Relaxed structures: SiC

The amount of Al in strained SiC was varied, by putting it in place of one Si atom in cells of 36, 16 and 8 atoms. In each cell the atoms and the lattice normal to the strained plane relaxed.

SiC (P63mc), under -0.5% of biaxial strain in the (0001) plane, relaxed in PBEsol (VASP):
{"group": "P6_3mc", "cell": {"a": 3.062, "c": 5.056}, "sites": [["C", "2b", "1/3", "2/3", 0.6249], ["Si", "2b", "1/3", "2/3", 0.0001]]}

Al substituting for Si in SiC (P63mc), under -0.5% of biaxial strain in the (0001) plane, 5.56% Al, spin-polarized, relaxed in PBEsol (VASP):
{"group": "R3m", "cell": {"a": 9.186, "c": 15.248}, "sites": [["Al", "3a", 0, 0, 0.0563], ["C", "3a", 0, 0, 0.186], ["C", "3a", 0, 0, 0.5138], ["C", "3a", 0, 0, 0.8471], ["C", "9b", 0.2172, 0.4343, 0.6778], ["C", "9b", 0.2217, 0.4434, 0.0145], ["C", "9b", 0.222, 0.444, 0.347], ["C", "18c", 0.0007, 0.3339, 0.8467], ["Si", "3a", 0, 0, 0.3889], ["Si", "3a", 0, 0, 0.7224], ["Si", "9b", 0.2214, 0.1107, 0.2232], ["Si", "9b", 0.2215, 0.443, 0.5558], ["Si", "9b", 0.222, 0.4441, 0.2223], ["Si", "18c", 0.0012, 0.3338, 0.7223]]}

Al substituting for Si in SiC (P63mc), under -0.5% of biaxial strain in the (0001) plane, 12.5% Al, spin-polarized, relaxed in PBEsol (VASP):
16
Lattice="-1.5327 2.6509 5.1178 1.5294 -2.6528 5.1178 6.1242 0 -0.0021" pbc="T T T"
Al 1.524 -0.888 2.527
Si 4.596 -0.891 2.553
C 1.538 0.949 3.232
C 4.586 0.88 3.191
Si 3.07 -1.777 5.104
Si 6.113 -1.774 5.123
Si 1.527 0.895 5.104
Si 4.595 0.885 5.101
C -0.009 1.763 5.682
C 1.531 -0.884 5.761
C 4.589 -0.877 5.771
C 3.066 1.761 5.771
Si 1.533 -0.883 7.674
Si 4.586 -0.879 7.671
C 1.589 0.857 8.35
C 4.53 0.848 8.371

Al substituting for Si in SiC (P63mc), under -0.5% of biaxial strain in the (0001) plane, 25% Al, spin-polarized, relaxed in PBEsol (VASP):
8
Lattice="1.5311 -2.6519 0 1.5311 2.6519 0 0 0 10.4678" pbc="T T T"
C 1.531 -0.884 0.541
Al 1.531 -0.884 2.525
C 1.531 0.884 3.444
Si 1.531 0.884 5.294
C 1.531 -0.884 5.954
Si 1.531 -0.884 7.85
C 1.531 0.884 8.485
Si 1.531 0.884 10.395
